Relaxed structures: In3Ga2AlP6

One point defect at a time was put into In3Ga2AlP6: P vacancy (site 1 of 6); Ga vacancy (site 2 of 2); In vacancy (site 3 of 3). The perfect cell has 24 atoms. Its lattice was held, and the atoms relaxed.

In3Ga2AlP6 (Pm), relaxed in PBEsol (VASP):
{"group": "Pm", "cell": {"a": 5.665, "b": 3.995, "c": 12.012, "beta": 90.03}, "sites": [["Al", "1b", 0.4986, 0.5, 0.4929], ["Ga", "1a", 0.0008, 0, 0.0047], ["Ga", "1a", 0.9977, 0, 0.3349], ["In", "1a", 0.9996, 0, 0.6595], ["In", "1b", 0.4989, 0.5, 0.1716], ["In", "1b", 0.5009, 0.5, 0.8366], ["P", "1a", 0.7317, 0, 0.4879], ["P", "1a", 0.7697, 0, 0.8416], ["P", "1a", 0.7715, 0, 0.1691], ["P", "1b", 0.2293, 0.5, 0.0033], ["P", "1b", 0.2309, 0.5, 0.3415], ["P", "1b", 0.2704, 0.5, 0.6564]]}

A neutral P vacancy (site 1 of 6) in In3Ga2AlP6 (Pm), 24-atom cell, spin-polarized, relaxed in PBEsol (VASP):
23
Lattice="-5.6653 3.9946 0.0015 5.6653 3.9946 -0.0015 0.0031 -3.9946 -12.0122" pbc="T T T"
In -2.645 1.997 -10.535
P 1.315 -0.061 -10.156
P -4.35 0.061 -10.154
In 2.764 1.997 -9.998
P -1.542 1.997 -8.123
In 0.009 -0.007 -7.948
In 0.009 4.002 -7.948
P 4.115 1.997 -7.812
Al -2.803 1.997 -6.053
P 1.518 -0.006 -5.862
P 1.518 4.001 -5.862
Al 2.848 1.997 -5.797
P -1.328 1.997 -4.162
Ga 0.025 0.013 -3.994
Ga 0.025 3.981 -3.994
P 4.348 1.997 -3.885
In -2.883 1.997 -2.101
P 1.294 3.946 -1.977
P -4.372 4.043 -1.975
In 3.003 1.997 -1.62
Ga -0.073 0.053 -0.046
P -1.392 1.997 -0.033
Ga -0.073 3.941 -0.046

A neutral Ga vacancy (site 2 of 2) in In3Ga2AlP6 (Pm), 24-atom cell, spin-polarized, relaxed in PBEsol (VASP):
23
Lattice="-5.6653 3.9946 0.0015 5.6653 3.9946 -0.0015 0.0031 -3.9946 -12.0122" pbc="T T T"
P 1.283 0 -10.199
P -4.387 0 -10.036
In -2.823 1.996 -10.043
In 2.843 1.999 -10.044
In 0.043 0 -7.932
P -1.535 1.988 -7.851
P 4.13 2.006 -7.853
In 0.042 3.995 -7.748
P 1.56 0 -5.85
Al -2.804 1.967 -5.836
Al 2.862 2.028 -5.838
P 1.47 3.995 -5.606
P -1.215 2.021 -4.067
P 4.45 1.973 -4.069
Ga 0.026 0 -4.004
P 1.095 3.995 -2.402
In -2.855 1.913 -2.135
In 2.81 2.081 -2.137
P -4.328 3.995 -2.013
Ga -0.004 3.995 -0.239
P -1.325 1.983 -0.076
P -1.325 6.006 -0.076
Ga 0.006 0 -0.046

A neutral In vacancy (site 3 of 3) in In3Ga2AlP6 (Pm), 24-atom cell, spin-polarized, relaxed in PBEsol (VASP):
23
Lattice="-5.6653 3.9946 0.0015 5.6653 3.9946 -0.0015 0.0031 -3.9946 -12.0122" pbc="T T T"
In 2.872 1.997 -10.302
P 1.276 -0.002 -10.151
P -4.389 0.002 -10.15
In -2.83 1.997 -9.996
P 4.092 1.997 -8.001
In 0.014 -0.006 -7.917
In 0.014 4.001 -7.917
P -1.549 1.997 -7.764
Al 2.851 1.997 -5.947
P 1.504 0.003 -5.82
P 1.504 3.992 -5.82
Al -2.805 1.997 -5.708
P 4.356 1.997 -4.097
Ga 0.027 0.004 -3.915
Ga 0.027 3.991 -3.915
P -1.339 1.997 -3.761
In 2.783 1.997 -2.055
P -4.241 3.791 -2.01
P 1.425 4.198 -2.011
P -1.388 1.997 -0.469
Ga -0.017 0.019 -0.155
Ga -0.017 3.975 -0.155
P -1.312 5.992 -0.024
